Relaxed structures: Ti2SiC

A uniaxial stress strained Ti2SiC along [100]. Positive strain is tensile. Indices refer to the conventional cell of the ordered crystal (P4/mmm). On the cubic axes of the simpler crystal in which Si and C aren't told apart, [100] is of the type <110>. The atoms and the rest of the lattice relaxed, so that the only stress is the imposed one.

Ti2SiC (P4/mmm), relaxed in MS1 (VASP):
{"group": "P4/mmm", "cell": {"a": 3.345, "c": 4.775}, "sites": [["C", "1c", 0.5, 0.5, 0], ["Si", "1b", 0, 0, 0.5], ["Ti", "1a", 0, 0, 0], ["Ti", "1d", 0.5, 0.5, 0.5]]}

Ti2SiC (P4/mmm), -1% uniaxial strain along [100], relaxed in r2SCAN (our DFT code):
{"group": "Pmmm", "cell": {"a": 3.306, "b": 3.353, "c": 4.771}, "sites": [["C", "1f", 0.5, 0.5, 0], ["Si", "1c", 0, 0, 0.5], ["Ti", "1a", 0, 0, 0], ["Ti", "1h", 0.5, 0.5, 0.5]]}

Ti2SiC (P4/mmm), -1% uniaxial strain along [100], relaxed in PBEsol (our DFT code):
{"group": "Pmmm", "cell": {"a": 3.28, "b": 3.33, "c": 4.719}, "sites": [["C", "1f", 0.5, 0.5, 0], ["Si", "1c", 0, 0, 0.5], ["Ti", "1a", 0, 0, 0], ["Ti", "1h", 0.5, 0.5, 0.5]]}

Ti2SiC (P4/mmm), -1% uniaxial strain along [100], relaxed in MS1 (VASP):
{"group": "Pmmm", "cell": {"a": 3.312, "b": 3.358, "c": 4.781}, "sites": [["C", "1f", 0.5, 0.5, 0], ["Si", "1c", 0, 0, 0.5], ["Ti", "1a", 0, 0, 0], ["Ti", "1h", 0.5, 0.5, 0.5]]}

Ti2SiC (P4/mmm), -1% uniaxial strain along [100], relaxed in HSE06 (our DFT code):
{"group": "Pmmm", "cell": {"a": 3.286, "b": 3.33, "c": 4.753}, "sites": [["C", "1f", 0.5, 0.5, 0], ["Si", "1c", 0, 0, 0.5], ["Ti", "1a", 0, 0, 0], ["Ti", "1h", 0.5, 0.5, 0.5]]}

Ti2SiC (P4/mmm), -1% uniaxial strain along [100], relaxed in LDA (CP2K):
{"group": "Pmmm", "cell": {"a": 3.247, "b": 3.296, "c": 4.669}, "sites": [["C", "1f", 0.5, 0.5, 0], ["Si", "1c", 0, 0, 0.5], ["Ti", "1a", 0, 0, 0], ["Ti", "1h", 0.5, 0.5, 0.5]]}

Ti2SiC (P4/mmm), -0.5% uniaxial strain along [100], relaxed in r2SCAN (our DFT code):
{"group": "Pmmm", "cell": {"a": 3.323, "b": 3.346, "c": 4.768}, "sites": [["C", "1f", 0.5, 0.5, 0], ["Si", "1c", 0, 0, 0.5], ["Ti", "1a", 0, 0, 0], ["Ti", "1h", 0.5, 0.5, 0.5]]}

Ti2SiC (P4/mmm), -0.5% uniaxial strain along [100], relaxed in PBEsol (our DFT code):
{"group": "Pmmm", "cell": {"a": 3.296, "b": 3.321, "c": 4.717}, "sites": [["C", "1f", 0.5, 0.5, 0], ["Si", "1c", 0, 0, 0.5], ["Ti", "1a", 0, 0, 0], ["Ti", "1h", 0.5, 0.5, 0.5]]}

Ti2SiC (P4/mmm), -0.5% uniaxial strain along [100], relaxed in MS1 (VASP):
{"group": "Pmmm", "cell": {"a": 3.329, "b": 3.352, "c": 4.777}, "sites": [["C", "1f", 0.5, 0.5, 0], ["Si", "1c", 0, 0, 0.5], ["Ti", "1a", 0, 0, 0], ["Ti", "1h", 0.5, 0.5, 0.5]]}

Ti2SiC (P4/mmm), -0.5% uniaxial strain along [100], relaxed in HSE06 (our DFT code):
{"group": "Pmmm", "cell": {"a": 3.303, "b": 3.325, "c": 4.75}, "sites": [["C", "1f", 0.5, 0.5, 0], ["Si", "1c", 0, 0, 0.5], ["Ti", "1a", 0, 0, 0], ["Ti", "1h", 0.5, 0.5, 0.5]]}

Ti2SiC (P4/mmm), -0.5% uniaxial strain along [100], relaxed in LDA (CP2K):
{"group": "Pmmm", "cell": {"a": 3.263, "b": 3.288, "c": 4.667}, "sites": [["C", "1f", 0.5, 0.5, 0], ["Si", "1c", 0, 0, 0.5], ["Ti", "1a", 0, 0, 0], ["Ti", "1h", 0.5, 0.5, 0.5]]}

Ti2SiC (P4/mmm), +0.5% uniaxial strain along [100], relaxed in r2SCAN (our DFT code):
{"group": "Pmmm", "cell": {"a": 3.333, "b": 3.356, "c": 4.763}, "sites": [["C", "1f", 0.5, 0.5, 0], ["Si", "1c", 0, 0, 0.5], ["Ti", "1a", 0, 0, 0], ["Ti", "1h", 0.5, 0.5, 0.5]]}

Ti2SiC (P4/mmm), +0.5% uniaxial strain along [100], relaxed in PBEsol (our DFT code):
{"group": "Pmmm", "cell": {"a": 3.304, "b": 3.329, "c": 4.713}, "sites": [["C", "1f", 0.5, 0.5, 0], ["Si", "1c", 0, 0, 0.5], ["Ti", "1a", 0, 0, 0], ["Ti", "1h", 0.5, 0.5, 0.5]]}

Ti2SiC (P4/mmm), +0.5% uniaxial strain along [100], relaxed in MS1 (VASP):
{"group": "Pmmm", "cell": {"a": 3.339, "b": 3.362, "c": 4.773}, "sites": [["C", "1f", 0.5, 0.5, 0], ["Si", "1c", 0, 0, 0.5], ["Ti", "1a", 0, 0, 0], ["Ti", "1h", 0.5, 0.5, 0.5]]}

Ti2SiC (P4/mmm), +0.5% uniaxial strain along [100], relaxed in HSE06 (our DFT code):
{"group": "Pmmm", "cell": {"a": 3.314, "b": 3.336, "c": 4.743}, "sites": [["C", "1f", 0.5, 0.5, 0], ["Si", "1c", 0, 0, 0.5], ["Ti", "1a", 0, 0, 0], ["Ti", "1h", 0.5, 0.5, 0.5]]}

Ti2SiC (P4/mmm), +0.5% uniaxial strain along [100], relaxed in LDA (CP2K):
{"group": "Pmmm", "cell": {"a": 3.271, "b": 3.296, "c": 4.663}, "sites": [["C", "1f", 0.5, 0.5, 0], ["Si", "1c", 0, 0, 0.5], ["Ti", "1a", 0, 0, 0], ["Ti", "1h", 0.5, 0.5, 0.5]]}

Ti2SiC (P4/mmm), +1% uniaxial strain along [100], relaxed in r2SCAN (our DFT code):
{"group": "Pmmm", "cell": {"a": 3.327, "b": 3.373, "c": 4.76}, "sites": [["C", "1f", 0.5, 0.5, 0], ["Si", "1c", 0, 0, 0.5], ["Ti", "1a", 0, 0, 0], ["Ti", "1h", 0.5, 0.5, 0.5]]}

Ti2SiC (P4/mmm), +1% uniaxial strain along [100], relaxed in PBEsol (our DFT code):
{"group": "Pmmm", "cell": {"a": 3.296, "b": 3.346, "c": 4.711}, "sites": [["C", "1f", 0.5, 0.5, 0], ["Si", "1c", 0, 0, 0.5], ["Ti", "1a", 0, 0, 0], ["Ti", "1h", 0.5, 0.5, 0.5]]}

Ti2SiC (P4/mmm), +1% uniaxial strain along [100], relaxed in MS1 (VASP):
{"group": "Pmmm", "cell": {"a": 3.333, "b": 3.379, "c": 4.77}, "sites": [["C", "1f", 0.5, 0.5, 0], ["Si", "1c", 0, 0, 0.5], ["Ti", "1a", 0, 0, 0], ["Ti", "1h", 0.5, 0.5, 0.5]]}

Ti2SiC (P4/mmm), +1% uniaxial strain along [100], relaxed in HSE06 (our DFT code):
{"group": "Pmmm", "cell": {"a": 3.309, "b": 3.352, "c": 4.74}, "sites": [["C", "1f", 0.5, 0.5, 0], ["Si", "1c", 0, 0, 0.5], ["Ti", "1a", 0, 0, 0], ["Ti", "1h", 0.5, 0.5, 0.5]]}

Ti2SiC (P4/mmm), +1% uniaxial strain along [100], relaxed in LDA (CP2K):
{"group": "Pmmm", "cell": {"a": 3.264, "b": 3.312, "c": 4.661}, "sites": [["C", "1f", 0.5, 0.5, 0], ["Si", "1c", 0, 0, 0.5], ["Ti", "1a", 0, 0, 0], ["Ti", "1h", 0.5, 0.5, 0.5]]}

Ti2SiC (P4/mmm), +1% uniaxial strain along [100], other dimensions held, relaxed in r2SCAN (our DFT code):
{"group": "Pmmm", "cell": {"a": 3.34, "b": 3.373, "c": 4.765}, "sites": [["C", "1f", 0.5, 0.5, 0], ["Si", "1c", 0, 0, 0.5], ["Ti", "1a", 0, 0, 0], ["Ti", "1h", 0.5, 0.5, 0.5]]}

Ti2SiC (P4/mmm), +1% uniaxial strain along [100], other dimensions held, relaxed in PBEsol (our DFT code):
{"group": "Pmmm", "cell": {"a": 3.313, "b": 3.346, "c": 4.716}, "sites": [["C", "1f", 0.5, 0.5, 0], ["Si", "1c", 0, 0, 0.5], ["Ti", "1a", 0, 0, 0], ["Ti", "1h", 0.5, 0.5, 0.5]]}

Ti2SiC (P4/mmm), +1% uniaxial strain along [100], other dimensions held, relaxed in MS1 (VASP):
{"group": "Pmmm", "cell": {"a": 3.346, "b": 3.379, "c": 4.775}, "sites": [["C", "1f", 0.5, 0.5, 0], ["Si", "1c", 0, 0, 0.5], ["Ti", "1a", 0, 0, 0], ["Ti", "1h", 0.5, 0.5, 0.5]]}

Ti2SiC (P4/mmm), +1% uniaxial strain along [100], other dimensions held, relaxed in HSE06 (our DFT code):
{"group": "Pmmm", "cell": {"a": 3.319, "b": 3.352, "c": 4.747}, "sites": [["C", "1f", 0.5, 0.5, 0], ["Si", "1c", 0, 0, 0.5], ["Ti", "1a", 0, 0, 0], ["Ti", "1h", 0.5, 0.5, 0.5]]}

Ti2SiC (P4/mmm), +1% uniaxial strain along [100], other dimensions held, relaxed in LDA (CP2K):
{"group": "Pmmm", "cell": {"a": 3.279, "b": 3.312, "c": 4.665}, "sites": [["C", "1f", 0.5, 0.5, 0], ["Si", "1c", 0, 0, 0.5], ["Ti", "1a", 0, 0, 0], ["Ti", "1h", 0.5, 0.5, 0.5]]}
